Relaxed structures: CsAgSnCl6

In CsAgSnCl6, every Cs atom was replaced by K or Rb. Each began in the structure of CsAgSnCl6, and the atoms and the lattice relaxed within its symmetry.

CsAgSnCl6 (P312), relaxed in rSCAN (GPAW):
{"group": "P312", "cell": {"a": 6.828, "c": 7.658}, "sites": [["Ag", "1d", "1/3", "2/3", 0.5], ["Cl", "6l", 0.3822, 0.0332, 0.6857], ["Cs", "1a", 0, 0, 0], ["Sn", "1f", "2/3", "1/3", 0.5]]}

KAgSnCl6 (P312), relaxed in PBEsol (our DFT code):
{"group": "P312", "cell": {"a": 6.751, "c": 6.716}, "sites": [["Ag", "1d", "1/3", "2/3", 0.5], ["Cl", "6l", 0.3798, 0.0276, 0.7117], ["K", "1a", 0, 0, 0], ["Sn", "1f", "2/3", "1/3", 0.5]]}

KAgSnCl6 (P312), relaxed in r2SCAN (our DFT code):
{"group": "P312", "cell": {"a": 6.825, "c": 6.686}, "sites": [["Ag", "1d", "1/3", "2/3", 0.5], ["Cl", "6l", 0.3811, 0.0325, 0.713], ["K", "1a", 0, 0, 0], ["Sn", "1f", "2/3", "1/3", 0.5]]}

KAgSnCl6 (P312), relaxed in rSCAN (GPAW):
{"group": "P312", "cell": {"a": 6.81, "c": 6.635}, "sites": [["Ag", "1d", "1/3", "2/3", 0.5], ["Cl", "6l", 0.381, 0.0327, 0.7142], ["K", "1a", 0, 0, 0], ["Sn", "1f", "2/3", "1/3", 0.5]]}

KAgSnCl6 (P312), relaxed in LDA (CP2K):
{"group": "P312", "cell": {"a": 6.717, "c": 6.211}, "sites": [["Ag", "1d", "1/3", "2/3", 0.5], ["Cl", "6l", 0.3847, 0.0255, 0.729], ["K", "1a", 0, 0, 0], ["Sn", "1f", "2/3", "1/3", 0.5]]}

RbAgSnCl6 (P312), relaxed in PBEsol (our DFT code):
{"group": "P312", "cell": {"a": 6.765, "c": 7.108}, "sites": [["Ag", "1d", "1/3", "2/3", 0.5], ["Cl", "6l", 0.3811, 0.0278, 0.7001], ["Rb", "1a", 0, 0, 0], ["Sn", "1f", "2/3", "1/3", 0.5]]}

RbAgSnCl6 (P312), relaxed in r2SCAN (our DFT code):
{"group": "P312", "cell": {"a": 6.836, "c": 7.14}, "sites": [["Ag", "1d", "1/3", "2/3", 0.5], ["Cl", "6l", 0.3821, 0.0327, 0.6996], ["Rb", "1a", 0, 0, 0], ["Sn", "1f", "2/3", "1/3", 0.5]]}

RbAgSnCl6 (P312), relaxed in rSCAN (GPAW):
{"group": "P312", "cell": {"a": 6.821, "c": 7.109}, "sites": [["Ag", "1d", "1/3", "2/3", 0.5], ["Cl", "6l", 0.3819, 0.033, 0.7], ["Rb", "1a", 0, 0, 0], ["Sn", "1f", "2/3", "1/3", 0.5]]}

RbAgSnCl6 (P312), relaxed in LDA (CP2K):
{"group": "P312", "cell": {"a": 6.708, "c": 6.757}, "sites": [["Ag", "1d", "1/3", "2/3", 0.5], ["Cl", "6l", 0.3838, 0.0256, 0.7104], ["Rb", "1a", 0, 0, 0], ["Sn", "1f", "2/3", "1/3", 0.5]]}

RbAgSnCl6 (P312), held on the lattice of CsAgSnCl6, relaxed in HSE06 (our DFT code):
{"group": "P312", "cell": {"a": 6.943, "c": 7.621}, "sites": [["Ag", "1d", "1/3", "2/3", 0.5], ["Cl", "6l", 0.3854, 0.0382, 0.6865], ["Rb", "1a", 0, 0, 0], ["Sn", "1f", "2/3", "1/3", 0.5]]}

RbAgSnCl6 (P312), held on the lattice of CsAgSnCl6, relaxed in PBEsol (our DFT code):
{"group": "P312", "cell": {"a": 6.775, "c": 7.566}, "sites": [["Ag", "1d", "1/3", "2/3", 0.5], ["Cl", "6l", 0.3784, 0.0289, 0.6881], ["Rb", "1a", 0, 0, 0], ["Sn", "1f", "2/3", "1/3", 0.5]]}

RbAgSnCl6 (P312), held on the lattice of CsAgSnCl6, relaxed in r2SCAN (our DFT code):
{"group": "P312", "cell": {"a": 6.84, "c": 7.695}, "sites": [["Ag", "1d", "1/3", "2/3", 0.5], ["Cl", "6l", 0.3787, 0.0341, 0.6854], ["Rb", "1a", 0, 0, 0], ["Sn", "1f", "2/3", "1/3", 0.5]]}

RbAgSnCl6 (P312), held on the lattice of CsAgSnCl6, relaxed in rSCAN (GPAW):
{"group": "P312", "cell": {"a": 6.828, "c": 7.659}, "sites": [["Ag", "1d", "1/3", "2/3", 0.5], ["Cl", "6l", 0.3787, 0.0343, 0.686], ["Rb", "1a", 0, 0, 0], ["Sn", "1f", "2/3", "1/3", 0.5]]}

RbAgSnCl6 (P312), held on the lattice of CsAgSnCl6, relaxed in LDA (CP2K):
{"group": "P312", "cell": {"a": 6.679, "c": 7.368}, "sites": [["Ag", "1d", "1/3", "2/3", 0.5], ["Cl", "6l", 0.3744, 0.0269, 0.6918], ["Rb", "1a", 0, 0, 0], ["Sn", "1f", "2/3", "1/3", 0.5]]}
